Relaxed structures: Re

In pure Re, one Re atom in 36 was replaced by Fe, Mo or W. All runs used one cell of 36 atoms, in which the atoms and the lattice relaxed.

Fe substituting for Re in Re (P63/mmc), 1 in 36, relaxed in PBEsol:
{"group": "P-6m2", "cell": {"a": 8.228, "c": 8.869}, "sites": [["Fe", "1a", 0, 0, 0], ["Re", "1b", 0, 0, 0.5], ["Re", "1c", "1/3", "2/3", 0], ["Re", "1d", "1/3", "2/3", 0.5], ["Re", "1e", "2/3", "1/3", 0], ["Re", "1f", "2/3", "1/3", 0.5], ["Re", "6l", 0.0009, 0.3296, 0], ["Re", "6m", 0.0003, 0.3327, 0.5], ["Re", "6n", 0.1098, 0.2195, 0.2456], ["Re", "6n", 0.1107, 0.5553, 0.2502], ["Re", "6n", 0.4448, 0.2224, 0.2507]]}

W substituting for Re in Re (P63/mmc), 1 in 36, relaxed in PBEsol:
{"group": "P-6m2", "cell": {"a": 8.249, "c": 8.917}, "sites": [["Re", "1b", 0, 0, 0.5], ["Re", "1c", "1/3", "2/3", 0], ["Re", "1d", "1/3", "2/3", 0.5], ["Re", "1e", "2/3", "1/3", 0], ["Re", "1f", "2/3", "1/3", 0.5], ["Re", "6l", 0.3351, 0.0002, 0], ["Re", "6m", 0, 0.3337, 0.5], ["Re", "6n", 0.1115, 0.5557, 0.2498], ["Re", "6n", 0.1116, 0.2231, 0.2529], ["Re", "6n", 0.4442, 0.2221, 0.2497], ["W", "1a", 0, 0, 0]]}
